InScSe3 (P63/mmc)

InScSe3 was derived from InGaO3 (P63/mmc) by replacing Ga by Sc, then replacing O by Se.

Structure relaxed by PBE in the program GPAW. Also run on that structure: the hybrid PBE0 (VASP) and mBJ (VASP). Relaxed separately: the machine-learned potential SevenNet-0.

Computing times, on virtual CPUs of a shared server
Method | k-points | One run
PBE (GPAW) | 7×7×2 | 3.1 min on 6 CPUs
mBJ (VASP) | 7×7×2 | not given
PBE0 (VASP) | 4×4×1 | not given
SevenNet-0 | n/a | under 1 s on 1 CPU
One run is the wall time to compute the 10-atom cell from scratch, at fixed geometry with those k-points, plus any analysis of its bands, orbitals and charges, which differs between methods.

Band gap (eV): PBE gives 0.09, PBE0 gives 1.41, mBJ gives 0.85
Formation energy (eV/atom): PBE gives −0.967, SevenNet-0 gives −0.988
Volume per atom (Å³): PBE gives 27.33, SevenNet-0 gives 27.39
Bulk modulus (GPa): SevenNet-0 gives 55
Harmonic-mean electron mass (m_e): mBJ gives 0.153
Harmonic-mean hole mass (m_e): mBJ gives 0.22
Shear modulus (GPa): SevenNet-0 gives 8
Highest TO phonon at Γ (cm⁻¹): PBE gives 296, SevenNet-0 gives 255

The PBE gap is so narrow that the bands may be crossed or inverted.

At 0 K, PBE finds no imaginary vibration at the zone centre.

The crystal is hexagonal, P63/mmc (No. 194), with a = 4.369 Å, c = 16.531 Å. Its sites are Se 4f (1/3, 2/3, 0.0839), 2b (0, 0, 1/4); Sc 2c (1/3, 2/3, 1/4); In 2a (0, 0, 0). Sc has 5 Se at 2.52 to 2.75 Å; In has 6 Se at 2.88 Å.